Relaxed structures: PbF2

Films of PbF2 with (001) faces were cut to different thicknesses. Each has the bulk's composition, and bare surfaces. The in-plane lattice was held at the bulk's, and all atoms relaxed.

The (001) surface of PbF2 (Pnma), 3.8 Å film, relaxed in r2SCAN (VASP):
6
Lattice="6.4074 0 0 0 3.8791 0 0 0 15.3415" pbc="T T F"
F 3.338 2.909 6.644
Pb 1.679 0.97 6.936
F 5.526 0.97 7.285
F 0.881 2.909 8.056
Pb 4.729 2.909 8.405
F 3.069 0.97 8.697

The (001) surface of PbF2 (Pnma), 3.8 Å film, relaxed in PBEsol (GPAW):
6
Lattice="6.395 0 0 0 3.8574 0 0 0 15.3415" pbc="T T F"
F 3.31 2.893 6.623
Pb 1.676 0.964 6.979
F 5.517 0.964 7.244
F 0.878 2.893 8.097
Pb 4.719 2.893 8.363
F 3.085 0.964 8.719

The (001) surface of PbF2 (Pnma), 7.6 Å film, relaxed in r2SCAN (VASP):
12
Lattice="6.4074 0 0 0 3.8791 0 0 0 19.1633" pbc="T T F"
F 3.251 2.909 6.65
Pb 1.731 0.97 6.899
F 5.571 0.97 7.212
F 0.915 2.909 8.113
Pb 4.847 2.909 8.419
F 2.907 0.97 8.837
F 6.111 0.97 10.326
Pb 1.643 2.909 10.744
F 4.119 2.909 11.05
F 2.367 0.97 11.952
Pb 4.935 0.97 12.265
F 0.047 2.909 12.514

The (001) surface of PbF2 (Pnma), 7.6 Å film, relaxed in PBEsol (GPAW):
12
Lattice="6.395 0 0 0 3.8574 0 0 0 19.1633" pbc="T T F"
F 3.231 2.893 6.644
Pb 1.726 0.964 6.939
F 5.56 0.964 7.202
F 0.915 2.893 8.155
Pb 4.83 2.893 8.398
F 2.923 0.964 8.845
F 6.12 0.964 10.318
Pb 1.633 2.893 10.766
F 4.112 2.893 11.009
F 2.363 0.964 11.962
Pb 4.924 0.964 12.225
F 0.034 2.893 12.52

The (001) surface of PbF2 (Pnma), 15.3 Å film, relaxed in r2SCAN (VASP):
24
Lattice="6.4074 0 0 0 3.8791 0 0 0 26.807" pbc="T T F"
F 3.232 2.909 6.63
Pb 1.712 0.97 6.87
F 5.554 0.97 7.189
F 0.904 2.909 8.084
Pb 4.829 2.909 8.401
F 2.885 0.97 8.813
F 6.256 0.97 10.301
Pb 1.588 2.909 10.673
F 4.115 2.909 10.976
F 2.319 0.97 11.979
Pb 4.858 0.97 12.287
F 0.193 2.909 12.663
F 3.397 2.909 14.144
Pb 1.654 0.97 14.52
F 5.523 0.97 14.828
F 0.911 2.909 15.831
Pb 4.792 2.909 16.134
F 3.052 0.97 16.506
F 6.088 0.97 17.994
Pb 1.626 2.909 18.406
F 4.107 2.909 18.723
F 2.35 0.97 19.618
Pb 4.916 0.97 19.937
F 0.028 2.909 20.177

The (001) surface of PbF2 (Pnma), 15.3 Å film, relaxed in PBEsol (GPAW):
24
Lattice="6.395 0 0 0 3.8574 0 0 0 26.807" pbc="T T F"
F 3.213 2.893 6.628
Pb 1.703 0.964 6.912
F 5.538 0.964 7.196
F 0.895 2.893 8.12
Pb 4.804 2.893 8.389
F 2.896 0.964 8.822
F 6.263 0.964 10.325
Pb 1.583 2.893 10.701
F 4.118 2.893 10.962
F 2.317 0.964 11.999
Pb 4.864 0.964 12.266
F 0.176 2.893 12.643
F 3.374 2.893 14.164
Pb 1.667 0.964 14.541
F 5.515 0.964 14.808
F 0.92 2.893 15.845
Pb 4.781 2.893 16.106
F 3.065 0.964 16.482
F 6.094 0.964 17.985
Pb 1.606 2.893 18.418
F 4.092 2.893 18.687
F 2.34 0.964 19.611
Pb 4.9 0.964 19.895
F 0.016 2.893 20.179
